Relaxed structures: Sc5PdGa4

Films of Sc5PdGa4 were cut with (110) or (101) faces. Each has the bulk's composition, and bare surfaces. Indices refer to the conventional cell of the ordered crystal (P4/mmm). On the cubic axes of the simpler crystal in which Ga and Pd aren't told apart, (110) is of the type {110} and (101) is of the type {510}. The in-plane lattice was held at the bulk's, and all atoms relaxed.

The (110) surface of Sc5PdGa4 (P4/mmm), 9.4 Å film, relaxed in r2SCAN:
40
Lattice="16.4863 0 0 0 4.7404 0 0 0 20.0497" pbc="T T F"
Ga 4.938 0 6.378
Ga 11.548 0 6.378
Sc 0 2.37 6.362
Sc 3.317 2.37 6.387
Sc 13.169 2.37 6.387
Ga 1.667 0 6.452
Ga 14.819 0 6.452
Sc 6.619 2.37 6.48
Sc 9.867 2.37 6.48
Pd 8.243 0 6.751
Ga 1.658 2.37 8.742
Ga 14.829 2.37 8.742
Sc 6.648 0 8.847
Sc 9.838 0 8.847
Ga 4.985 2.37 8.787
Ga 11.502 2.37 8.787
Sc 0 0 8.903
Sc 3.324 0 8.892
Sc 13.163 0 8.892
Pd 8.243 2.37 8.851
Sc 0 2.37 11.147
Pd 8.243 0 11.199
Sc 3.324 2.37 11.158
Sc 6.648 2.37 11.203
Sc 9.838 2.37 11.203
Sc 13.163 2.37 11.158
Ga 1.658 0 11.308
Ga 4.985 0 11.263
Ga 11.502 0 11.263
Ga 14.829 0 11.308
Pd 8.243 2.37 13.298
Sc 6.619 0 13.57
Sc 9.867 0 13.57
Ga 1.667 2.37 13.598
Ga 14.819 2.37 13.598
Sc 0 0 13.688
Sc 3.317 0 13.663
Sc 13.169 0 13.663
Ga 4.938 2.37 13.672
Ga 11.548 2.37 13.672

The (110) surface of Sc5PdGa4 (P4/mmm), 9.4 Å film, relaxed in PBEsol:
40
Lattice="16.3175 0 0 0 4.6998 0 0 0 20.0497" pbc="T T F"
Ga 4.882 0 6.44
Ga 11.436 0 6.44
Sc 0 2.35 6.379
Sc 3.284 2.35 6.402
Sc 13.034 2.35 6.402
Ga 1.651 0 6.516
Ga 14.667 0 6.516
Sc 6.565 2.35 6.494
Sc 9.753 2.35 6.494
Pd 8.159 0 6.775
Ga 1.641 2.35 8.731
Ga 14.677 2.35 8.731
Ga 4.934 2.35 8.776
Pd 8.159 2.35 8.849
Ga 11.383 2.35 8.776
Sc 0 0 8.933
Sc 3.287 0 8.923
Sc 6.575 0 8.864
Sc 9.743 0 8.864
Sc 13.03 0 8.923
Sc 0 2.35 11.117
Sc 3.287 2.35 11.127
Sc 13.03 2.35 11.127
Pd 8.159 0 11.201
Sc 6.575 2.35 11.185
Sc 9.743 2.35 11.185
Ga 1.641 0 11.319
Ga 4.934 0 11.274
Ga 11.383 0 11.274
Ga 14.677 0 11.319
Pd 8.159 2.35 13.275
Ga 1.651 2.35 13.533
Ga 14.667 2.35 13.533
Sc 3.284 0 13.648
Sc 6.565 0 13.555
Sc 9.753 0 13.555
Sc 13.034 0 13.648
Ga 4.882 2.35 13.61
Ga 11.436 2.35 13.61
Sc 0 0 13.67

The (101) surface of Sc5PdGa4 (P4/mmm), 13.0 Å film, relaxed in r2SCAN:
40
Lattice="16.8237 0 0 0 3.352 0 0 0 25.396" pbc="T T F"
Ga 1.375 1.676 6.546
Sc 9.384 0 6.695
Ga 4.306 1.676 7.116
Sc 12.721 0 7.207
Sc 16.15 0 7.398
Pd 8.021 1.676 8.171
Ga 10.845 1.676 8.426
Sc 2.554 0 8.458
Ga 14.308 1.676 8.847
Sc 5.9 0 8.854
Ga 0.422 1.676 9.474
Sc 9.053 0 10.022
Ga 3.99 1.676 10.32
Sc 12.315 0 10.38
Sc 15.414 0 11.013
Pd 6.899 1.676 11.015
Sc 1.832 0 11.481
Ga 10.496 1.676 11.894
Sc 5.16 0 12.344
Ga 13.497 1.676 12.43
Ga 16.8 1.676 12.966
Sc 8.313 0 13.052
Ga 2.977 1.676 13.502
Sc 11.641 0 13.916
Sc 14.883 0 14.383
Pd 6.574 1.676 14.381
Sc 1.159 0 15.016
Ga 9.484 1.676 15.076
Sc 4.42 0 15.374
Ga 13.052 1.676 15.922
Sc 7.573 0 16.542
Ga 15.989 1.676 16.549
Sc 10.919 0 16.938
Ga 2.629 1.676 16.97
Pd 5.453 1.676 17.225
Sc 14.147 0 17.998
Sc 0.753 0 18.189
Ga 9.168 1.676 18.28
Sc 4.089 0 18.701
Ga 12.098 1.676 18.85

The (101) surface of Sc5PdGa4 (P4/mmm), 13.0 Å film, relaxed in PBEsol:
40
Lattice="16.6525 0 0 0 3.3233 0 0 0 25.396" pbc="T T F"
Ga 1.364 1.662 6.583
Sc 9.305 0 6.738
Ga 4.277 1.662 7.149
Sc 12.6 0 7.245
Sc 15.967 0 7.457
Pd 7.93 1.662 8.204
Sc 2.534 0 8.488
Ga 10.74 1.662 8.471
Sc 5.834 0 8.905
Ga 14.151 1.662 8.902
Ga 0.421 1.662 9.506
Sc 8.963 0 10.042
Sc 12.184 0 10.407
Ga 3.942 1.662 10.353
Sc 15.257 0 11.031
Pd 6.835 1.662 11.03
Sc 1.812 0 11.49
Ga 10.385 1.662 11.904
Sc 5.107 0 12.355
Ga 13.362 1.662 12.433
Sc 8.23 0 13.041
Ga 16.627 1.662 12.963
Ga 2.952 1.662 13.492
Sc 11.525 0 13.906
Sc 14.731 0 14.365
Pd 6.501 1.662 14.366
Sc 1.152 0 14.989
Ga 9.395 1.662 15.043
Sc 4.374 0 15.354
Ga 12.916 1.662 15.89
Sc 7.502 0 16.491
Ga 15.838 1.662 16.494
Sc 10.802 0 16.908
Ga 2.597 1.662 16.925
Pd 5.406 1.662 17.192
Sc 14.022 0 17.939
Sc 0.736 0 18.151
Ga 9.059 1.662 18.247
Sc 4.032 0 18.658
Ga 11.972 1.662 18.813
